Relaxed structures: Mo

The outermost plane of Mo on both faces of a (001) film of Mo was replaced by Nb, Ag or W. The film has 5 atoms in its cell. They relaxed, at the in-plane lattice that an earlier step gave it.

A (001) film of Mo, about 8 Å thick, relaxed in PBEsol (Quantum ESPRESSO):
5
Lattice="3.1304 0 0 0 3.1304 0 0 0 19.2609" pbc="T T F"
Mo 1.565 1.565 6.649
Mo 0 0 8.033
Mo 1.565 1.565 9.63
Mo 0 0 11.228
Mo 1.565 1.565 12.612

A (001) film of Mo, about 8 Å thick, with Nb for the outermost Mo, relaxed in PBEsol (Quantum ESPRESSO):
5
Lattice="3.1304 0 0 0 3.1304 0 0 0 18.9638" pbc="T T F"
Nb 1.565 1.565 6.384
Mo 0 0 7.906
Mo 1.565 1.565 9.482
Mo 0 0 11.058
Nb 1.565 1.565 12.58

A (001) film of Mo, about 8 Å thick, with Ag for the outermost Mo, relaxed in PBEsol (Quantum ESPRESSO):
5
Lattice="3.1304 0 0 0 3.1304 0 0 0 18.9638" pbc="T T F"
Ag 1.565 1.565 6.182
Mo 0 0 8.005
Mo 1.565 1.565 9.482
Mo 0 0 10.959
Ag 1.565 1.565 12.782

A (001) film of Mo, about 8 Å thick, with W for the outermost Mo, relaxed in PBEsol (Quantum ESPRESSO):
5
Lattice="3.1304 0 0 0 3.1304 0 0 0 18.9638" pbc="T T F"
W 1.565 1.565 6.487
Mo 0 0 7.887
Mo 1.565 1.565 9.482
Mo 0 0 11.077
W 1.565 1.565 12.477
